Relaxed structures: KBaHgSb

In KBaHgSb, every Ba atom was replaced by Ca or Sr. Each began in the structure of KBaHgSb, and the atoms and the lattice relaxed within its symmetry.

KBaHgSb (P-43m), relaxed in SCAN (VASP):
{"group": "P-43m", "cell": {"a": 8.324}, "sites": [["Ba", "1b", 0.5, 0.5, 0.5], ["Ba", "3c", 0, 0.5, 0.5], ["Hg", "4e", 0.2479, 0.2479, 0.2479], ["K", "1a", 0, 0, 0], ["K", "3d", 0, 0, 0.5], ["Sb", "4e", 0.2559, 0.2559, 0.7441]]}

KBaHgSb (P-43m), relaxed in LDA (SIESTA):
{"group": "P-43m", "cell": {"a": 8.019}, "sites": [["Ba", "1b", 0.5, 0.5, 0.5], ["Ba", "3c", 0, 0.5, 0.5], ["Hg", "4e", 0.243, 0.243, 0.243], ["K", "1a", 0, 0, 0], ["K", "3d", 0, 0, 0.5], ["Sb", "4e", 0.2509, 0.2509, 0.7491]]}

KCaHgSb (P-43m), relaxed in PBEsol (VASP):
{"group": "P-43m", "cell": {"a": 7.84}, "sites": [["Ca", "1b", 0.5, 0.5, 0.5], ["Ca", "3c", 0, 0.5, 0.5], ["Hg", "4e", 0.2662, 0.2662, 0.2662], ["K", "1a", 0, 0, 0], ["K", "3d", 0, 0, 0.5], ["Sb", "4e", 0.2696, 0.2696, 0.7304]]}

KCaHgSb (P-43m), relaxed in LDA (SIESTA):
{"group": "P-43m", "cell": {"a": 7.642}, "sites": [["Ca", "1b", 0.5, 0.5, 0.5], ["Ca", "3c", 0, 0.5, 0.5], ["Hg", "4e", 0.2624, 0.2624, 0.2624], ["K", "1a", 0, 0, 0], ["K", "3d", 0, 0, 0.5], ["Sb", "4e", 0.266, 0.266, 0.734]]}

KSrHgSb (P-43m), relaxed in PBEsol (VASP):
{"group": "P-43m", "cell": {"a": 8.044}, "sites": [["Hg", "4e", 0.2592, 0.2592, 0.2592], ["K", "1a", 0, 0, 0], ["K", "3d", 0, 0, 0.5], ["Sb", "4e", 0.263, 0.263, 0.737], ["Sr", "1b", 0.5, 0.5, 0.5], ["Sr", "3c", 0, 0.5, 0.5]]}

KSrHgSb (P-43m), relaxed in SCAN (VASP):
{"group": "P-43m", "cell": {"a": 8.133}, "sites": [["Hg", "4e", 0.2601, 0.2601, 0.2601], ["K", "1a", 0, 0, 0], ["K", "3d", 0, 0, 0.5], ["Sb", "4e", 0.2641, 0.2641, 0.7359], ["Sr", "1b", 0.5, 0.5, 0.5], ["Sr", "3c", 0, 0.5, 0.5]]}

KSrHgSb (P-43m), relaxed in LDA (SIESTA):
{"group": "P-43m", "cell": {"a": 7.845}, "sites": [["Hg", "4e", 0.2526, 0.2526, 0.2526], ["K", "1a", 0, 0, 0], ["K", "3d", 0, 0, 0.5], ["Sb", "4e", 0.2585, 0.2585, 0.7415], ["Sr", "1b", 0.5, 0.5, 0.5], ["Sr", "3c", 0, 0.5, 0.5]]}

KCaHgSb (P-43m), held on the lattice of KBaHgSb, relaxed in r2SCAN (VASP):
{"group": "P-43m", "cell": {"a": 8.358}, "sites": [["Ca", "1b", 0.5, 0.5, 0.5], ["Ca", "3c", 0, 0.5, 0.5], ["Hg", "4e", 0.269, 0.269, 0.269], ["K", "1a", 0, 0, 0], ["K", "3d", 0, 0, 0.5], ["Sb", "4e", 0.2774, 0.2774, 0.7226]]}

KCaHgSb (P-43m), held on the lattice of KBaHgSb, relaxed in PBEsol (VASP):
{"group": "P-43m", "cell": {"a": 8.214}, "sites": [["Ca", "1b", 0.5, 0.5, 0.5], ["Ca", "3c", 0, 0.5, 0.5], ["Hg", "4e", 0.2735, 0.2735, 0.2735], ["K", "1a", 0, 0, 0], ["K", "3d", 0, 0, 0.5], ["Sb", "4e", 0.2759, 0.2759, 0.7241]]}

KCaHgSb (P-43m), held on the lattice of KBaHgSb, relaxed in LDA (SIESTA):
{"group": "P-43m", "cell": {"a": 8.018}, "sites": [["Ca", "1b", 0.5, 0.5, 0.5], ["Ca", "3c", 0, 0.5, 0.5], ["Hg", "4e", 0.2688, 0.2688, 0.2688], ["K", "1a", 0, 0, 0], ["K", "3d", 0, 0, 0.5], ["Sb", "4e", 0.2714, 0.2714, 0.7286]]}
